Relaxed structures: InGaPAs

In InGaPAs, every As atom was replaced by Sb or Bi. Each began in the structure of InGaPAs, and the atoms and the lattice relaxed within its symmetry.

InGaPAs (P2221), relaxed in LDA (GPAW):
{"group": "P222_1", "cell": {"a": 5.713, "b": 5.746, "c": 5.709}, "sites": [["As", "2d", 0.5, 0.2686, 0.75], ["Ga", "2b", 0.2414, 0.5, 0], ["In", "2a", 0.2424, 0, 0.5], ["P", "2c", 0, 0.2682, 0.25]]}

InGaPBi (P2221), relaxed in PBEsol (VASP):
{"group": "P222_1", "cell": {"a": 6.081, "b": 6.144, "c": 6.032}, "sites": [["Bi", "2b", 0.2709, 0.5, 0], ["Ga", "2d", 0.5, 0.2126, 0.75], ["In", "2c", 0, 0.2204, 0.25], ["P", "2a", 0.2694, 0, 0.5]]}

InGaPBi (P2221), relaxed in LDA (GPAW):
{"group": "P222_1", "cell": {"a": 6.016, "b": 6.079, "c": 5.979}, "sites": [["Bi", "2b", 0.2685, 0.5, 0], ["Ga", "2d", 0.5, 0.2166, 0.75], ["In", "2c", 0, 0.219, 0.25], ["P", "2a", 0.268, 0, 0.5]]}

InGaPSb (P2221), held on the lattice of InGaPAs, relaxed in r2SCAN (VASP):
{"group": "P222_1", "cell": {"a": 5.766, "b": 5.819, "c": 5.761}, "sites": [["Ga", "2b", 0.2234, 0.5, 0], ["In", "2a", 0.2207, 0, 0.5], ["P", "2c", 0, 0.2737, 0.25], ["Sb", "2d", 0.5, 0.2677, 0.75]]}

InGaPSb (P2221), held on the lattice of InGaPAs, relaxed in PBEsol (VASP):
{"group": "P222_1", "cell": {"a": 5.753, "b": 5.796, "c": 5.747}, "sites": [["Ga", "2b", 0.2229, 0.5, 0], ["In", "2a", 0.2204, 0, 0.5], ["P", "2c", 0, 0.2736, 0.25], ["Sb", "2d", 0.5, 0.2678, 0.75]]}

InGaPSb (P2221), held on the lattice of InGaPAs, relaxed in LDA (GPAW):
{"group": "P222_1", "cell": {"a": 5.713, "b": 5.746, "c": 5.709}, "sites": [["Ga", "2b", 0.2266, 0.5, 0], ["In", "2a", 0.22, 0, 0.5], ["P", "2c", 0, 0.2715, 0.25], ["Sb", "2d", 0.5, 0.2654, 0.75]]}
